Relaxed structures: Zr2TiGeO8

In Zr2TiGeO8, every Ge atom was replaced by Si or Hf. Each began in the structure of Zr2TiGeO8, and the atoms and the lattice relaxed within its symmetry.

Zr2TiSiO8 (Imm2), unstable to distortion according to a learned potential, relaxed in PBEsol (VASP):
{"group": "Imm2", "cell": {"a": 6.488, "b": 6.585, "c": 6.105}, "sites": [["O", "4c", 0.1852, 0, 0.9641], ["O", "4c", 0.1873, 0, 0.5344], ["O", "4d", 0, 0.295, 0.7631], ["O", "4d", 0, 0.3063, 0.2328], ["Si", "2a", 0, 0, 0.7529], ["Ti", "2b", 0, 0.5, 0.0037], ["Zr", "2a", 0, 0, 0.2523], ["Zr", "2b", 0, 0.5, 0.5022]]}

Zr2TiSiO8 (Imm2), unstable to distortion according to a learned potential, relaxed in r2SCAN (VASP):
{"group": "Imm2", "cell": {"a": 6.498, "b": 6.6, "c": 6.123}, "sites": [["O", "4c", 0.1845, 0, 0.9631], ["O", "4c", 0.1865, 0, 0.5353], ["O", "4d", 0, 0.2953, 0.7631], ["O", "4d", 0, 0.3061, 0.233], ["Si", "2a", 0, 0, 0.7532], ["Ti", "2b", 0, 0.5, 0.004], ["Zr", "2a", 0, 0, 0.2519], ["Zr", "2b", 0, 0.5, 0.502]]}

Zr2TiHfO8 (Imm2), relaxed in HSE06 (VASP):
{"group": "Imm2", "cell": {"a": 6.754, "b": 6.757, "c": 6.334}, "sites": [["Hf", "2a", 0, 0, 0.7503], ["O", "4c", 0.1956, 0, 0.9976], ["O", "4c", 0.201, 0, 0.5022], ["O", "4d", 0, 0.3094, 0.7646], ["O", "4d", 0, 0.3108, 0.2345], ["Ti", "2b", 0, 0.5, 0.0012], ["Zr", "2a", 0, 0, 0.2498], ["Zr", "2b", 0, 0.5, 0.501]]}

Zr2TiSiO8 (Imm2), held on the lattice of Zr2TiGeO8, relaxed in HSE06 (VASP):
{"group": "Imm2", "cell": {"a": 6.608, "b": 6.628, "c": 6.183}, "sites": [["O", "4c", 0.1836, 0, 0.964], ["O", "4c", 0.1839, 0, 0.5344], ["O", "4d", 0, 0.2991, 0.7636], ["O", "4d", 0, 0.3075, 0.2324], ["Si", "2a", 0, 0, 0.7538], ["Ti", "2b", 0, 0.5, 0.0048], ["Zr", "2a", 0, 0, 0.2517], ["Zr", "2b", 0, 0.5, 0.5009]]}

Zr2TiSiO8 (Imm2), held on the lattice of Zr2TiGeO8, relaxed in PBEsol (VASP):
{"group": "Imm2", "cell": {"a": 6.614, "b": 6.635, "c": 6.19}, "sites": [["O", "4c", 0.1846, 0, 0.9647], ["O", "4c", 0.1849, 0, 0.5339], ["O", "4d", 0, 0.2975, 0.7631], ["O", "4d", 0, 0.3072, 0.2325], ["Si", "2a", 0, 0, 0.7538], ["Ti", "2b", 0, 0.5, 0.0041], ["Zr", "2a", 0, 0, 0.2526], ["Zr", "2b", 0, 0.5, 0.5012]]}

Zr2TiSiO8 (Imm2), held on the lattice of Zr2TiGeO8, relaxed in r2SCAN (VASP):
{"group": "Imm2", "cell": {"a": 6.624, "b": 6.644, "c": 6.21}, "sites": [["O", "4c", 0.1839, 0, 0.9635], ["O", "4c", 0.1842, 0, 0.5349], ["O", "4d", 0, 0.2976, 0.7632], ["O", "4d", 0, 0.3071, 0.2327], ["Si", "2a", 0, 0, 0.7541], ["Ti", "2b", 0, 0.5, 0.0042], ["Zr", "2a", 0, 0, 0.2522], ["Zr", "2b", 0, 0.5, 0.5009]]}
